Relaxed structures: In3N2As

In In3N2As, every In atom was replaced by Al or Ga. Each began in the structure of In3N2As, and the atoms and the lattice relaxed within its symmetry.

In3N2As (I-4m2), relaxed in r2SCAN-L (VASP):
{"group": "I-4m2", "cell": {"a": 3.824, "c": 15.95}, "sites": [["As", "2d", 0, 0.5, 0.75], ["In", "2b", 0, 0, 0.5], ["In", "4e", 0, 0, 0.1419], ["N", "4f", 0, 0.5, 0.0695]]}

In3N2As (I-4m2), relaxed in HSE06 (our DFT code):
{"group": "I-4m2", "cell": {"a": 3.809, "c": 15.775}, "sites": [["As", "2d", 0, 0.5, 0.75], ["In", "2b", 0, 0, 0.5], ["In", "4e", 0, 0, 0.1421], ["N", "4f", 0, 0.5, 0.0695]]}

In3N2As (I-4m2), relaxed in LDA (SIESTA):
{"group": "I-4m2", "cell": {"a": 3.786, "c": 15.819}, "sites": [["As", "2d", 0, 0.5, 0.75], ["In", "2b", 0, 0, 0.5], ["In", "4e", 0, 0, 0.1422], ["N", "4f", 0, 0.5, 0.0697]]}

Al3N2As (I-4m2), relaxed in r2SCAN (our DFT code):
{"group": "I-4m2", "cell": {"a": 3.433, "c": 13.912}, "sites": [["Al", "2b", 0, 0, 0.5], ["Al", "4e", 0, 0, 0.136], ["As", "2d", 0, 0.5, 0.75], ["N", "4f", 0, 0.5, 0.0655]]}

Al3N2As (I-4m2), relaxed in PBEsol (our DFT code):
{"group": "I-4m2", "cell": {"a": 3.424, "c": 14.006}, "sites": [["Al", "2b", 0, 0, 0.5], ["Al", "4e", 0, 0, 0.135], ["As", "2d", 0, 0.5, 0.75], ["N", "4f", 0, 0.5, 0.0655]]}

Al3N2As (I-4m2), relaxed in r2SCAN-L (VASP):
{"group": "I-4m2", "cell": {"a": 3.421, "c": 13.976}, "sites": [["Al", "2b", 0, 0, 0.5], ["Al", "4e", 0, 0, 0.1362], ["As", "2d", 0, 0.5, 0.75], ["N", "4f", 0, 0.5, 0.0657]]}

Al3N2As (I-4m2), relaxed in HSE06 (our DFT code):
{"group": "I-4m2", "cell": {"a": 3.44, "c": 13.803}, "sites": [["Al", "2b", 0, 0, 0.5], ["Al", "4e", 0, 0, 0.1351], ["As", "2d", 0, 0.5, 0.75], ["N", "4f", 0, 0.5, 0.0649]]}

Ga3N2As (I-4m2), relaxed in r2SCAN-L (VASP):
{"group": "I-4m2", "cell": {"a": 3.486, "c": 14.576}, "sites": [["As", "2d", 0, 0.5, 0.75], ["Ga", "2b", 0, 0, 0.5], ["Ga", "4e", 0, 0, 0.1414], ["N", "4f", 0, 0.5, 0.069]]}

Ga3N2As (I-4m2), relaxed in HSE06 (our DFT code):
{"group": "I-4m2", "cell": {"a": 3.478, "c": 14.451}, "sites": [["As", "2d", 0, 0.5, 0.75], ["Ga", "2b", 0, 0, 0.5], ["Ga", "4e", 0, 0, 0.141], ["N", "4f", 0, 0.5, 0.0688]]}

Ga3N2As (I-4m2), relaxed in LDA (SIESTA):
{"group": "I-4m2", "cell": {"a": 3.452, "c": 14.447}, "sites": [["As", "2d", 0, 0.5, 0.75], ["Ga", "2b", 0, 0, 0.5], ["Ga", "4e", 0, 0, 0.1407], ["N", "4f", 0, 0.5, 0.0687]]}
